Relaxed structures: Na6BiAs

In Na6BiAs, every Na atom was replaced by Li, K or Rb. Each began in the structure of Na6BiAs, and the atoms and the lattice relaxed within its symmetry.

Na6BiAs (P4/mmm), relaxed in PBE:
{"group": "P4/mmm", "cell": {"a": 5.242, "c": 7.511}, "sites": [["As", "1a", 0, 0, 0], ["Bi", "1d", 0.5, 0.5, 0.5], ["Na", "1b", 0, 0, 0.5], ["Na", "1c", 0.5, 0.5, 0], ["Na", "4i", 0, 0.5, 0.2358]]}

K6BiAs (P4/mmm), unstable to distortion according to a learned potential, relaxed in PBE:
{"group": "P4/mmm", "cell": {"a": 5.97, "c": 8.525}, "sites": [["As", "1a", 0, 0, 0], ["Bi", "1d", 0.5, 0.5, 0.5], ["K", "1b", 0, 0, 0.5], ["K", "1c", 0.5, 0.5, 0], ["K", "4i", 0, 0.5, 0.2388]]}

Rb6BiAs (P4/mmm), unstable to distortion according to a learned potential, relaxed in PBE:
{"group": "P4/mmm", "cell": {"a": 6.266, "c": 8.954}, "sites": [["As", "1a", 0, 0, 0], ["Bi", "1d", 0.5, 0.5, 0.5], ["Rb", "1b", 0, 0, 0.5], ["Rb", "1c", 0.5, 0.5, 0], ["Rb", "4i", 0, 0.5, 0.2394]]}
